Sr2HfPbO6 (P4/mmm)

This crystal was built from Ba2TiPbO6 (P4/mmm; itself made from BaTiO3 by substitution) by replacing Ba by Sr, then replacing Ti by Hf.

How was it computed?
The geometry is from PBE (420 eV cutoff) under symmetry constraints. Single-point runs followed with the hybrid HSE06. Values from the machine-learned potential MACE-MPA-0 and r2SCAN follow a separate relaxation.

Computing times, on virtual CPUs of a shared Intel Xeon (Granite Rapids) server
Method | k-points | One run
PBE | 8×8×4 | 29 s on 1 CPU
r2SCAN | 8×8×4 | 2 min on 2 CPUs
HSE06 | 5×5×2 | 2.2 min on 2 CPUs
MACE-MPA-0 | n/a | under 1 s on 1 CPU
One run is the wall time to compute the 10-atom cell from scratch, at fixed geometry with those k-points, plus any analysis of its bands, orbitals and charges, which differs between methods.

A machine-learned potential finds that this structure, once disturbed, distorts and gains at least 82 meV per atom. The HSE06 k-mesh misses a band edge, which was reached by a step of 0.21 eV along the PBE bands. Spin-orbit coupling is left out of the properties listed below, though the crystal holds Pb.

What does the calculation predict?
Property | Method and value
Band gap (eV) | PBE gives 0.59, HSE06 gives 1.70, r2SCAN gives 1.13
Formation energy (eV/atom) | PBE gives −2.425, MACE-MPA-0 gives −2.635, r2SCAN gives −2.717
Volume per atom (Å³) | PBE gives 14.93, MACE-MPA-0 gives 14.89, r2SCAN gives 14.50
Harmonic-mean electron mass (m_e) | PBE gives 0.201, r2SCAN gives 0.237
Highest TO phonon at Γ (cm⁻¹) | PBE gives 726, MACE-MPA-0 gives 714

In PBE the gap is indirect; the valence edge is mainly O p; the conduction edge is mainly Pb s and O p.

What is known of its stability?
At 0 K, PBE finds it unstable, with imaginary vibration at the zone centre (down to 87i cm⁻¹).

Where are the atoms?
The crystal is tetragonal, P4/mmm (No. 123), with a = 4.215 Å, c = 8.404 Å. Its sites are O 2g (0, 0, 0.256), 2f (0, 1/2, 0), 2e (0, 1/2, 1/2); Hf 1b (0, 0, 1/2); Sr 2h (1/2, 1/2, 0.253); Pb 1a (0, 0, 0). Hf has 6 O at 2.05 to 2.11 Å; Pb has 6 O at 2.11 to 2.15 Å.